Trigonal ZnHgHf2O6 from first principles

This crystal was derived from HgSnO3 (R3c; itself made from Al2O3 by substitution) by replacing Sn by Hf, then making a 2 + 2 superlattice of Hg and Zn (0001) planes (on the ordered crystal's own axes).

Structure relaxed by PBEsol in the program Quantum ESPRESSO. Also run on that structure: the hybrid PBE0@PBE (GPAW). Relaxed separately: the machine-learned potential MACE-MPA-0.

Computing times, on virtual CPUs of a shared server
Method | k-points | One run
PBEsol (Quantum ESPRESSO) | 4×4×4 | 3.6 min on 8 CPUs
PBE0@PBE (GPAW) | 3×3×3 | not given
MACE-MPA-0 | n/a | under 1 s on 1 CPU
One run is the wall time to compute the 20-atom cell from scratch, at fixed geometry with those k-points, plus any analysis of its bands, orbitals and charges, which differs between methods.

Spin-orbit coupling is left out of the properties listed below, though the crystal holds Hg.

{"space_group": "R-3 (No. 148, hexagonal axes)", "abc_angstrom": [5.431, 5.431, 28.822], "angles": [90, 90, 120], "sites": [["O", "18f", 0.3266, 0.0188, 0.0414], ["O", "18f", 0.0699, 0.335, 0.2105], ["Hf", "6c", 0, 0, 0.2553], ["Hf", "3a", 0, 0, 0], ["Hf", "3b", 0, 0, 0.5], ["Zn", "6c", 0, 0, 0.3864], ["Hg", "6c", 0, 0, 0.1258]]}

Hf has 6 O at 2.07 to 2.11 Å; Zn has 3 O at 1.96 Å; Hg has 3 O at 2.19 Å.

Property | PBEsol | PBE0@PBE | MACE-MPA-0
Band gap (eV) | 1.89 | 4.24 | n/a
Formation energy (eV/atom) | −2.470 | n/a | −2.559
Volume per atom (Å³) | 12.27 | n/a | 12.67
Bulk modulus (GPa) | n/a | n/a | 175

In PBEsol the gap is nearly direct in this ordered cell; the valence edge is mainly O p; the conduction edge is mainly Hg s and O p.

At 0 K, MACE-MPA-0 finds no imaginary vibration in a supercell of 80 atoms.